Relaxed structures: Y2ZnSe4

In Y2ZnSe4, every Zn atom was replaced by Mg, Ca, Mn or Cd. Each began in the structure of Y2ZnSe4, and the atoms and the lattice relaxed within its symmetry.

Y2ZnSe4 (Fd-3m), relaxed in r2SCAN (GPAW):
{"group": "Fd-3m", "origin": 2, "cell": {"a": 11.445}, "sites": [["Se", "32e", 0.001, 0.001, 0.249], ["Y", "16c", 0, 0, 0], ["Zn", "8b", 0.125, 0.125, 0.625]]}

Y2MgSe4 (Fd-3m), relaxed in PBE (VASP):
{"group": "Fd-3m", "origin": 2, "cell": {"a": 11.682}, "sites": [["Mg", "8b", 0.125, 0.125, 0.625], ["Se", "32e", 0.0046, 0.0046, 0.2454], ["Y", "16c", 0, 0, 0]]}

Y2CaSe4 (Fd-3m), relaxed in PBE (VASP):
{"group": "Fd-3m", "origin": 2, "cell": {"a": 12.026}, "sites": [["Ca", "8b", 0.125, 0.125, 0.625], ["Se", "32e", 0.0108, 0.0108, 0.2392], ["Y", "16c", 0, 0, 0]]}

Y2MnSe4 (Fd-3m), spin-polarized, relaxed in PBE (VASP):
{"group": "Fd-3m", "origin": 2, "cell": {"a": 11.597}, "sites": [["Mn", "8b", 0.125, 0.125, 0.625], ["Se", "32e", 0.0028, 0.0028, 0.2472], ["Y", "16c", 0, 0, 0]]}

Y2CdSe4 (Fd-3m), relaxed in PBE (VASP):
{"group": "Fd-3m", "origin": 2, "cell": {"a": 11.801}, "sites": [["Cd", "8b", 0.125, 0.125, 0.625], ["Se", "32e", 0.007, 0.007, 0.243], ["Y", "16c", 0, 0, 0]]}

Y2MnSe4 (Fd-3m), held on the lattice of Y2ZnSe4, spin-polarized, relaxed in PBE (VASP):
{"group": "Fd-3m", "origin": 2, "cell": {"a": 11.531}, "sites": [["Mn", "8b", 0.125, 0.125, 0.625], ["Se", "32e", 0.0024, 0.0024, 0.2476], ["Y", "16c", 0, 0, 0]]}
